Relaxed structures: Au3Cd

Hydrostatic pressure was applied to Au3Cd. The atoms and the lattice relaxed at each pressure.

Au3Cd (Pm-3m), at 3 GPa, relaxed in PBE (GPAW):
{"group": "Pm-3m", "cell": {"a": 4.177}, "sites": [["Au", "3c", 0, 0.5, 0.5], ["Cd", "1a", 0, 0, 0]]}

Au3Cd (Pm-3m), at 6 GPa, relaxed in PBE (GPAW):
{"group": "Pm-3m", "cell": {"a": 4.148}, "sites": [["Au", "3c", 0, 0.5, 0.5], ["Cd", "1a", 0, 0, 0]]}

Au3Cd (Pm-3m), at 12 GPa, relaxed in PBE (GPAW):
{"group": "Pm-3m", "cell": {"a": 4.098}, "sites": [["Au", "3c", 0, 0.5, 0.5], ["Cd", "1a", 0, 0, 0]]}
